Relaxed structures: FeNbO4

In FeNbO4, one Fe atom in 8 was replaced by Mn, Zn or Sn. All runs used one cell of 48 atoms, in which the atoms and the lattice relaxed.

FeNbO4 (F222), spin-polarized, relaxed in PBE:
{"group": "F222", "cell": {"a": 5.465, "b": 5.467, "c": 10.082}, "sites": [["Fe", "4a", 0, 0, 0], ["Nb", "4c", 0.25, 0.25, 0.25], ["O", "8g", 0, 0, 0.2122], ["O", "8h", 0.25, 0.25, 0.05]]}

Mn substituting for Fe in FeNbO4 (F222), 1 in 8, spin-polarized, relaxed in PBE:
{"group": "C222", "cell": {"a": 10.917, "b": 10.92, "c": 10.106}, "sites": [["Fe", "2b", 0, 0.5, 0], ["Fe", "4f", 0.2496, 0, 0.5], ["Fe", "4h", 0, 0.2497, 0.5], ["Fe", "4k", 0.25, 0.25, 0.9967], ["Mn", "2a", 0, 0, 0], ["Nb", "8l", 0.1246, 0.3754, 0.7493], ["Nb", "8l", 0.125, 0.125, 0.2499], ["O", "4i", 0, 0, 0.2215], ["O", "4j", 0, 0.5, 0.2115], ["O", "4k", 0.25, 0.25, 0.2059], ["O", "4k", 0.25, 0.25, 0.7873], ["O", "8l", 0.0012, 0.2513, 0.2881], ["O", "8l", 0.1212, 0.1212, 0.0499], ["O", "8l", 0.1249, 0.3751, 0.5503], ["O", "8l", 0.1251, 0.3749, 0.9493], ["O", "8l", 0.1258, 0.1258, 0.4499], ["O", "8l", 0.2487, 0.4988, 0.2881]]}

Zn substituting for Fe in FeNbO4 (F222), 1 in 8, spin-polarized, relaxed in PBE:
{"group": "C222", "cell": {"a": 10.917, "b": 10.918, "c": 10.119}, "sites": [["Fe", "2b", 0, 0.5, 0], ["Fe", "4f", 0.2495, 0, 0.5], ["Fe", "4h", 0, 0.2496, 0.5], ["Fe", "4k", 0.25, 0.25, 0.0034], ["Nb", "8l", 0.1247, 0.1247, 0.2511], ["Nb", "8l", 0.1253, 0.3746, 0.7498], ["O", "4i", 0, 0, 0.2112], ["O", "4j", 0, 0.5, 0.2079], ["O", "4k", 0.25, 0.25, 0.2227], ["O", "4k", 0.25, 0.25, 0.7877], ["O", "8l", 0.0009, 0.2498, 0.7115], ["O", "8l", 0.1245, 0.3755, 0.5511], ["O", "8l", 0.1249, 0.1248, 0.4509], ["O", "8l", 0.1268, 0.3731, 0.9512], ["O", "8l", 0.132, 0.1318, 0.0528], ["O", "8l", 0.2498, 0.0009, 0.7113], ["Zn", "2a", 0, 0, 0]]}

Sn substituting for Fe in FeNbO4 (F222), 1 in 8, spin-polarized, relaxed in PBE:
{"group": "C222", "cell": {"a": 10.965, "b": 10.969, "c": 10.181}, "sites": [["Fe", "2b", 0, 0.5, 0], ["Fe", "4f", 0.2451, 0.5, 0.5], ["Fe", "4h", 0, 0.2552, 0.5], ["Fe", "4k", 0.25, 0.25, 0.9978], ["Nb", "8l", 0.1248, 0.3751, 0.7514], ["Nb", "8l", 0.1268, 0.1267, 0.2602], ["O", "4i", 0, 0, 0.2145], ["O", "4j", 0, 0.5, 0.2132], ["O", "4k", 0.25, 0.25, 0.221], ["O", "4k", 0.25, 0.25, 0.7879], ["O", "8l", 0.0009, 0.2507, 0.71], ["O", "8l", 0.1244, 0.3755, 0.948], ["O", "8l", 0.1245, 0.3756, 0.5498], ["O", "8l", 0.1251, 0.125, 0.4524], ["O", "8l", 0.1276, 0.1276, 0.0565], ["O", "8l", 0.2492, 0.4992, 0.7102], ["Sn", "2a", 0, 0, 0]]}
